Relaxed structures: LiMnO4

One point defect at a time was put into LiMnO4: Mn-on-Li antisite; Mn vacancy; Li interstitial. The perfect cell has 48 atoms. Its lattice was held, and the atoms relaxed.

LiMnO4 (Cmcm), relaxed in r2SCAN:
{"group": "Cmcm", "cell": {"a": 5.465, "b": 8.281, "c": 6.301}, "sites": [["Li", "4a", 0, 0, 0], ["Mn", "4c", 0, 0.3582, 0.25], ["O", "8f", 0, 0.2484, 0.0447], ["O", "8g", 0.2409, 0.4702, 0.25]]}

LiMnO4 (Cmcm), relaxed in PBEsol:
{"group": "Cmcm", "cell": {"a": 5.443, "b": 8.325, "c": 6.374}, "sites": [["Li", "4a", 0, 0, 0], ["Mn", "4c", 0, 0.3563, 0.25], ["O", "8f", 0, 0.2465, 0.0464], ["O", "8g", 0.2425, 0.468, 0.25]]}

A neutral Mn-on-Li antisite in LiMnO4 (Cmcm), 48-atom cell, spin-polarized, relaxed in r2SCAN:
{"group": "C2/m", "cell": {"a": 12.602, "b": 10.929, "c": 10.406, "beta": 127.27}, "sites": [["Li", "2a", 0, 0, 0], ["Li", "4f", 0.25, 0.25, 0.5], ["Li", "4h", 0, 0.2475, 0.5], ["Li", "4i", 0.2455, 0, 0.9981], ["Mn", "2b", 0, 0.5, 0], ["Mn", "4i", 0.0483, 0.5, 0.3519], ["Mn", "4i", 0.0554, 0, 0.3583], ["Mn", "8j", 0.1923, 0.2513, 0.1406], ["O", "4i", 0.0933, 0.5, 0.2334], ["O", "4i", 0.1025, 0, 0.7532], ["O", "4i", 0.1043, 0, 0.2496], ["O", "4i", 0.1095, 0.5, 0.7566], ["O", "8j", 0.1055, 0.3792, 0.4628], ["O", "8j", 0.1109, 0.1205, 0.4705], ["O", "8j", 0.129, 0.3776, 0.0275], ["O", "8j", 0.1365, 0.1321, 0.0265], ["O", "8j", 0.1468, 0.2483, 0.253], ["O", "8j", 0.1505, 0.2446, 0.7513]]}

A neutral Mn-on-Li antisite in LiMnO4 (Cmcm), 48-atom cell, spin-polarized, relaxed in PBEsol:
{"group": "C2/m", "cell": {"a": 12.748, "b": 10.886, "c": 10.485, "beta": 127.44}, "sites": [["Li", "2a", 0, 0, 0], ["Li", "4f", 0.25, 0.25, 0.5], ["Li", "4h", 0, 0.2461, 0.5], ["Li", "4i", 0.2439, 0, 0.9966], ["Mn", "2b", 0, 0.5, 0], ["Mn", "4i", 0.045, 0.5, 0.3465], ["Mn", "4i", 0.0547, 0, 0.3566], ["Mn", "8j", 0.1912, 0.252, 0.1419], ["O", "4i", 0.0877, 0.5, 0.2263], ["O", "4i", 0.1024, 0, 0.7552], ["O", "4i", 0.103, 0, 0.2482], ["O", "4i", 0.1119, 0.5, 0.7614], ["O", "8j", 0.1024, 0.3785, 0.4572], ["O", "8j", 0.1101, 0.1214, 0.4685], ["O", "8j", 0.1258, 0.3793, 0.0295], ["O", "8j", 0.1366, 0.1321, 0.0279], ["O", "8j", 0.1475, 0.2472, 0.2551], ["O", "8j", 0.1526, 0.2421, 0.751]]}

A neutral Mn vacancy in LiMnO4 (Cmcm), 48-atom cell, spin-polarized, relaxed in r2SCAN:
{"group": "Fmm2", "cell": {"a": 10.929, "b": 12.602, "c": 16.563}, "sites": [["Li", "8c", 0, 0.125, 0.3717], ["Li", "8c", 0, 0.1262, 0.8908], ["Li", "16e", 0.2294, 0.1354, 0.1238], ["Mn", "4a", 0, 0, 0.1952], ["Mn", "8b", 0.25, 0.25, 0.302], ["Mn", "8c", 0, 0.2482, 0.5556], ["Mn", "8d", 0.2481, 0, 0.4496], ["O", "8c", 0, 0.0478, 0.7607], ["O", "8c", 0, 0.1029, 0.2501], ["O", "8c", 0, 0.1413, 0.0097], ["O", "8c", 0, 0.1552, 0.4915], ["O", "8d", 0.055, 0, 0.6051], ["O", "8d", 0.1223, 0, 0.1395], ["O", "8d", 0.128, 0, 0.8966], ["O", "8d", 0.1305, 0, 0.3909], ["O", "16e", 0.1205, 0.2395, 0.6119], ["O", "16e", 0.129, 0.2477, 0.8579], ["O", "16e", 0.2459, 0.1028, 0.5048], ["O", "16e", 0.249, 0.1471, 0.2467]]}

A neutral Mn vacancy in LiMnO4 (Cmcm), 48-atom cell, spin-polarized, relaxed in PBEsol (doubtful):
{"group": "Fmm2", "cell": {"a": 10.886, "b": 12.748, "c": 16.649}, "sites": [["Li", "8c", 0, 0.1247, 0.3725], ["Li", "8c", 0, 0.1259, 0.8898], ["Li", "16e", 0.2308, 0.1356, 0.1235], ["Mn", "4a", 0, 0, 0.196], ["Mn", "8b", 0.25, 0.25, 0.3012], ["Mn", "8c", 0, 0.2483, 0.5549], ["Mn", "8d", 0.2479, 0, 0.4505], ["O", "8c", 0, 0.0476, 0.7626], ["O", "8c", 0, 0.1019, 0.2507], ["O", "8c", 0, 0.1425, 0.0086], ["O", "8c", 0, 0.1553, 0.4917], ["O", "8d", 0.0557, 0, 0.6054], ["O", "8d", 0.1229, 0, 0.1406], ["O", "8d", 0.1277, 0, 0.8974], ["O", "8d", 0.1293, 0, 0.3921], ["O", "16e", 0.1213, 0.2397, 0.6109], ["O", "16e", 0.1282, 0.2474, 0.8568], ["O", "16e", 0.246, 0.102, 0.5057], ["O", "16e", 0.2484, 0.148, 0.2459]]}

A neutral Li interstitial in LiMnO4 (Cmcm), 48-atom cell, relaxed in r2SCAN:
49
Lattice="-5.4646 0 -6.3012 5.4646 0 -6.3012 -5.4646 -8.2813 0" pbc="T T T"
O -4.045 -8.132 -11.027
O -1.335 -3.935 -11.027
O -2.751 -6.231 -9.733
O -0.064 -2.043 -9.736
Li -5.531 -8.265 -9.458
Li -2.752 -4.172 -9.444
O -5.485 -6.234 -9.173
O -2.751 -2.097 -9.163
Mn -5.484 -5.324 -7.877
Mn -0.019 -5.324 -7.876
O -6.803 -4.395 -7.87
O -4.166 -4.394 -7.882
O -1.338 -4.395 -7.883
Mn -2.751 -1.174 -7.884
Mn 2.713 -1.174 -7.869
O -4.062 -0.243 -7.884
O -1.44 -0.243 -7.885
O 1.403 -0.243 -7.869
O -5.482 -6.236 -6.582
O -0.02 -6.234 -6.58
O -2.751 -2.085 -6.555
O 2.713 -2.097 -6.59
Li -2.751 -4.176 -6.351
Li -5.435 -8.266 -6.295
Li -0.066 -8.265 -6.295
O -8.216 -6.231 -6.02
O -2.752 -6.193 -6.022
O -5.528 -2.043 -6.017
O 0.025 -2.044 -6.017
O -6.92 -8.131 -4.726
O -4.069 -8.033 -4.726
O -1.433 -8.032 -4.726
Mn -8.215 -7.135 -4.726
Mn -2.751 -7.101 -4.726
O 1.297 -3.936 -4.726
O -4.143 -3.818 -4.726
O -1.359 -3.82 -4.726
Mn -5.517 -2.963 -4.726
Mn 0.014 -2.963 -4.726
Li -2.756 -1.494 -4.726
O -2.752 -6.193 -3.43
O 0.025 -2.044 -3.435
Li -5.435 -8.266 -3.157
Li -2.751 -4.176 -3.101
O -5.482 -6.236 -2.87
O -2.751 -2.085 -2.897
O -4.166 -4.394 -1.57
O -1.44 -0.243 -1.567
Li -2.752 -4.172 -0.008

A neutral Li interstitial in LiMnO4 (Cmcm), 48-atom cell, relaxed in PBEsol:
49
Lattice="-5.4431 0 -6.374 5.4431 0 -6.374 -5.4431 -8.3247 0" pbc="T T T"
O -4.04 -8.173 -11.155
O -1.339 -3.943 -11.155
O -2.741 -6.267 -9.858
O -0.076 -2.036 -9.86
Li -5.517 -8.309 -9.567
Li -2.74 -4.205 -9.551
O -5.463 -6.283 -9.267
O -2.74 -2.134 -9.232
Mn -5.462 -5.368 -7.968
Mn -0.019 -5.368 -7.967
O -6.785 -4.437 -7.962
O -4.14 -4.436 -7.973
O -1.342 -4.437 -7.973
Mn -2.74 -1.193 -7.96
Mn 2.703 -1.193 -7.975
O -4.055 -0.26 -7.973
O -1.426 -0.26 -7.972
O 1.388 -0.26 -7.962
O -5.461 -6.283 -6.668
O -0.02 -6.283 -6.668
O 2.703 -2.134 -6.703
O -2.741 -2.092 -6.617
Li -5.407 -8.309 -6.368
Li -0.074 -8.309 -6.368
Li -2.741 -4.188 -6.424
O -8.184 -6.267 -6.078
O -2.741 -6.205 -6.08
O -5.519 -2.036 -6.075
O 0.038 -2.036 -6.075
O -6.884 -8.173 -4.781
O -4.063 -8.051 -4.781
O -1.419 -8.052 -4.781
Mn -8.184 -7.177 -4.781
Mn -2.741 -7.118 -4.781
O 1.301 -3.943 -4.781
O -4.118 -3.808 -4.781
O -1.362 -3.808 -4.781
Mn -5.501 -2.959 -4.781
Mn 0.02 -2.959 -4.781
Li -2.739 -1.504 -4.781
O -2.741 -6.205 -3.481
O 0.038 -2.036 -3.486
Li -5.407 -8.309 -3.193
Li -2.741 -4.188 -3.137
O -5.461 -6.283 -2.893
O -2.741 -2.092 -2.944
O -4.14 -4.436 -1.588
O -1.426 -0.26 -1.589
Li -2.74 -4.205 -0.01
